Computed properties of Tl2SiS3 (C2/m)

Tl2SiS3 was modelled from Cs2SiS3 (C2/m) by replacing Cs by Tl.

Structure relaxed by HSE06 in the program VASP. Relaxed separately: r2SCAN (VASP), the machine-learned potential PET-MAD-S 1.6 and PBEsol (VASP).

Computing times, on virtual CPUs of a shared Intel Xeon server
Method | k-points | One run
HSE06 (VASP) | 3×3×2 | 7.5 min on 8 CPUs
PBEsol (VASP) | 4×4×3 | 3.2 min on 1 CPU
r2SCAN (VASP) | 4×4×3 | 3.8 min on 2 CPUs
HSE12s (VASP) | 2×2×2 | 2.2 min on 8 CPUs
PET-MAD-S 1.6 | n/a | under 1 s on 1 CPU
One run is the wall time to compute the 12-atom cell from scratch, at fixed geometry with those k-points, plus any analysis of its bands, orbitals and charges, which differs between methods. Semilocal runs correct the energies, forces and stresses of HSE06 (VASP) for a coarse k-mesh, and a single run's time leaves them out.

Spin-orbit coupling is left out of the properties listed below, though the crystal holds Tl. The formation energy's elemental references include the S8 molecule. The HSE06 k-mesh is coarse, which can put its gap about 0.05 eV off.

The crystal is monoclinic, C2/m (No. 12), with a = 12.859 Å, b = 6.739 Å, c = 9.411 Å, β = 123.6°. Its sites are Si 4i (0.6109, 0, 0.172); S 4g (0, 0.261, 0), 4i (0.2092, 0, 0.777), 4i (0.6054, 0, 0.390); Tl 4i (0.1094, 0, 0.402), 4i (0.3106, 0, 0.176). Si has 4 S at 2.09 to 2.17 Å.

Property | HSE06 | r2SCAN | PET-MAD-S 1.6 | PBEsol
Band gap (eV) | 2.81 | 2.30 | n/a | 1.70
Formation energy (eV/atom) | −0.646 | −0.707 | −0.735 | −0.575
Volume per atom (Å³) | 28.32 | 27.14 | 27.19 | 25.53
Mean static permittivity | n/a | n/a | n/a | 22.3
Harmonic-mean hole mass (m_e) | n/a | 0.67 | n/a | 0.58
Long-wavelength refractive index | n/a | n/a | n/a | 2.72
Highest TO phonon at Γ (cm⁻¹) | n/a | n/a | 557 | 552

At 0 K, PBEsol finds it unstable against strain, though SG4 in the program VASP finds no imaginary vibration at the zone centre.